Relaxed structures: ZrV2O7

In ZrV2O7, one Zr atom in 4 was replaced by Y, In or Bi. All runs used one cell of 40 atoms, in which the atoms and the lattice relaxed.

Y substituting for Zr in ZrV2O7 (Pa-3), 1 in 4, spin-polarized, relaxed in r2SCAN:
{"group": "R-3", "cell": {"a": 12.697, "c": 15.673}, "sites": [["O", "3b", 0, 0, 0.5], ["O", "9d", 0, 0.5, 0.5], ["O", "18f", 0.002, 0.6441, 0.0633], ["O", "18f", 0.0209, 0.8672, 0.0822], ["O", "18f", 0.0245, 0.5885, 0.8842], ["O", "18f", 0.0622, 0.1443, 0.351], ["V", "6c", 0, 0, 0.387], ["V", "18f", 0.0144, 0.2617, 0.8682], ["Y", "3a", 0, 0, 0], ["Zr", "9e", 0, 0.5, 0]]}

Y substituting for Zr in ZrV2O7 (Pa-3), 1 in 4, spin-polarized, relaxed in PBEsol:
{"group": "R-3", "cell": {"a": 12.691, "c": 15.656}, "sites": [["O", "3b", 0, 0, 0.5], ["O", "9d", 0, 0.5, 0.5], ["O", "18f", 0.0018, 0.6432, 0.0638], ["O", "18f", 0.0194, 0.8664, 0.0812], ["O", "18f", 0.026, 0.5888, 0.8846], ["O", "18f", 0.063, 0.1448, 0.3516], ["V", "6c", 0, 0, 0.3871], ["V", "18f", 0.0147, 0.2618, 0.8682], ["Y", "3a", 0, 0, 0], ["Zr", "9e", 0, 0.5, 0]]}

Y substituting for Zr in ZrV2O7 (Pa-3), 1 in 4, spin-polarized, relaxed in r2SCAN+D3(BJ)-ATM:
{"group": "R-3", "cell": {"a": 12.667, "c": 15.642}, "sites": [["O", "3b", 0, 0, 0.5], ["O", "9d", 0, 0.5, 0.5], ["O", "18f", 0.0026, 0.645, 0.0626], ["O", "18f", 0.0221, 0.8683, 0.0826], ["O", "18f", 0.0232, 0.5876, 0.8839], ["O", "18f", 0.0617, 0.1443, 0.3503], ["V", "6c", 0, 0, 0.3868], ["V", "18f", 0.0141, 0.2614, 0.8682], ["Y", "3a", 0, 0, 0], ["Zr", "9e", 0, 0.5, 0]]}

Y substituting for Zr in ZrV2O7 (Pa-3), 1 in 4, spin-polarized, relaxed in HSE06:
{"group": "R-3", "cell": {"a": 12.662, "c": 15.632}, "sites": [["O", "3b", 0, 0, 0.5], ["O", "9d", 0, 0.5, 0.5], ["O", "18f", 0.0012, 0.6433, 0.0643], ["O", "18f", 0.0192, 0.8652, 0.0817], ["O", "18f", 0.0262, 0.5896, 0.8843], ["O", "18f", 0.0627, 0.1441, 0.352], ["V", "6c", 0, 0, 0.3872], ["V", "18f", 0.0149, 0.2622, 0.868], ["Y", "3a", 0, 0, 0], ["Zr", "9e", 0, 0.5, 0]]}

In substituting for Zr in ZrV2O7 (Pa-3), 1 in 4, spin-polarized, relaxed in r2SCAN:
{"group": "R-3", "cell": {"a": 12.624, "c": 15.502}, "sites": [["In", "3a", 0, 0, 0], ["O", "3b", 0, 0, 0.5], ["O", "9d", 0, 0.5, 0.5], ["O", "18f", 0.0042, 0.6496, 0.0593], ["O", "18f", 0.0164, 0.8714, 0.0794], ["O", "18f", 0.0277, 0.5848, 0.8808], ["O", "18f", 0.059, 0.1446, 0.3502], ["V", "6c", 0, 0, 0.3862], ["V", "18f", 0.0144, 0.2575, 0.871], ["Zr", "9e", 0, 0.5, 0]]}

In substituting for Zr in ZrV2O7 (Pa-3), 1 in 4, spin-polarized, relaxed in PBEsol:
{"group": "R-3", "cell": {"a": 12.629, "c": 15.498}, "sites": [["In", "3a", 0, 0, 0], ["O", "3b", 0, 0, 0.5], ["O", "9d", 0, 0.5, 0.5], ["O", "18f", 0.0033, 0.6479, 0.0602], ["O", "18f", 0.0153, 0.8703, 0.0789], ["O", "18f", 0.0288, 0.5857, 0.8815], ["O", "18f", 0.0607, 0.1451, 0.3508], ["V", "6c", 0, 0, 0.3864], ["V", "18f", 0.0148, 0.258, 0.8708], ["Zr", "9e", 0, 0.5, 0]]}

In substituting for Zr in ZrV2O7 (Pa-3), 1 in 4, spin-polarized, relaxed in r2SCAN+D3(BJ)-ATM:
{"group": "R-3", "cell": {"a": 12.594, "c": 15.469}, "sites": [["In", "3a", 0, 0, 0], ["O", "3b", 0, 0, 0.5], ["O", "9d", 0, 0.5, 0.5], ["O", "18f", 0.0049, 0.6506, 0.0586], ["O", "18f", 0.0177, 0.8725, 0.0798], ["O", "18f", 0.0264, 0.5839, 0.8804], ["O", "18f", 0.0581, 0.1445, 0.3495], ["V", "6c", 0, 0, 0.386], ["V", "18f", 0.0141, 0.2572, 0.8711], ["Zr", "9e", 0, 0.5, 0]]}

In substituting for Zr in ZrV2O7 (Pa-3), 1 in 4, spin-polarized, relaxed in HSE06:
{"group": "R-3", "cell": {"a": 12.591, "c": 15.47}, "sites": [["In", "3a", 0, 0, 0], ["O", "3b", 0, 0, 0.5], ["O", "9d", 0, 0.5, 0.5], ["O", "18f", 0.0031, 0.6486, 0.0606], ["O", "18f", 0.0149, 0.8694, 0.0791], ["O", "18f", 0.0294, 0.5862, 0.881], ["O", "18f", 0.0601, 0.1445, 0.3514], ["V", "6c", 0, 0, 0.3866], ["V", "18f", 0.0149, 0.258, 0.8707], ["Zr", "9e", 0, 0.5, 0]]}

Bi substituting for Zr in ZrV2O7 (Pa-3), 1 in 4, spin-polarized, relaxed in r2SCAN:
{"group": "R-3", "cell": {"a": 12.641, "c": 15.575}, "sites": [["Bi", "3a", 0, 0, 0], ["O", "3b", 0, 0, 0.5], ["O", "9d", 0, 0.5, 0.5], ["O", "18f", 0.0016, 0.6463, 0.062], ["O", "18f", 0.0227, 0.5884, 0.8831], ["O", "18f", 0.0245, 0.8742, 0.0833], ["O", "18f", 0.0624, 0.1446, 0.35], ["V", "6c", 0, 0, 0.3864], ["V", "18f", 0.0138, 0.2599, 0.8688], ["Zr", "9e", 0, 0.5, 0]]}

Bi substituting for Zr in ZrV2O7 (Pa-3), 1 in 4, spin-polarized, relaxed in PBEsol:
{"group": "R-3", "cell": {"a": 12.635, "c": 15.59}, "sites": [["Bi", "3a", 0, 0, 0], ["O", "3b", 0, 0, 0.5], ["O", "9d", 0, 0.5, 0.5], ["O", "18f", 0.0012, 0.6449, 0.063], ["O", "18f", 0.0238, 0.5892, 0.884], ["O", "18f", 0.0251, 0.8739, 0.0832], ["O", "18f", 0.0633, 0.1451, 0.3507], ["V", "6c", 0, 0, 0.3867], ["V", "18f", 0.014, 0.2603, 0.8685], ["Zr", "9e", 0, 0.5, 0]]}

Bi substituting for Zr in ZrV2O7 (Pa-3), 1 in 4, spin-polarized, relaxed in r2SCAN+D3(BJ)-ATM:
{"group": "R-3", "cell": {"a": 12.61, "c": 15.531}, "sites": [["Bi", "3a", 0, 0, 0], ["O", "3b", 0, 0, 0.5], ["O", "9d", 0, 0.5, 0.5], ["O", "18f", 0.0019, 0.6473, 0.0609], ["O", "18f", 0.021, 0.5873, 0.8827], ["O", "18f", 0.0261, 0.8756, 0.0839], ["O", "18f", 0.0622, 0.1445, 0.3491], ["V", "6c", 0, 0, 0.386], ["V", "18f", 0.0134, 0.2596, 0.8689], ["Zr", "9e", 0, 0.5, 0]]}
